Relaxed structures: SiO2

In SiO2, every O atom was replaced by S or Se. Each began in the structure of SiO2, and the atoms and the lattice relaxed within its symmetry.

SiO2 (P3221), relaxed in SCAN (VASP):
{"group": "P3_221", "cell": {"a": 4.914, "c": 5.414}, "sites": [["O", "6c", 0.1447, 0.731, 0.5485], ["Si", "3a", 0, 0.4691, "1/3"]]}

SiS2 (P3221), relaxed in PBEsol (Quantum ESPRESSO):
{"group": "P3_221", "cell": {"a": 5.681, "c": 6.76}, "sites": [["S", "6c", 0.0484, 0.682, 0.5975], ["Si", "3a", 0, 0.4534, "1/3"]]}

SiS2 (P3221), relaxed in LDA (GPAW):
{"group": "P3_221", "cell": {"a": 5.607, "c": 6.706}, "sites": [["S", "6c", 0.0421, 0.6794, 0.5989], ["Si", "3a", 0, 0.4514, "1/3"]]}

SiS2 (P3221), relaxed in SCAN (VASP):
{"group": "P3_221", "cell": {"a": 5.734, "c": 6.788}, "sites": [["S", "6c", 0.0573, 0.6871, 0.5934], ["Si", "3a", 0, 0.4551, "1/3"]]}

SiSe2 (P3221), relaxed in PBEsol (Quantum ESPRESSO):
{"group": "P3_221", "cell": {"a": 5.97, "c": 7.192}, "sites": [["Se", "6c", 0.0365, 0.6764, 0.6029], ["Si", "3a", 0, 0.4526, "1/3"]]}

SiSe2 (P3221), relaxed in LDA (GPAW):
{"group": "P3_221", "cell": {"a": 5.895, "c": 7.128}, "sites": [["Se", "6c", 0.0314, 0.6743, 0.6041], ["Si", "3a", 0, 0.4513, "1/3"]]}

SiSe2 (P3221), relaxed in SCAN (VASP):
{"group": "P3_221", "cell": {"a": 6.048, "c": 7.244}, "sites": [["Se", "6c", 0.0469, 0.6828, 0.598], ["Si", "3a", 0, 0.4549, "1/3"]]}
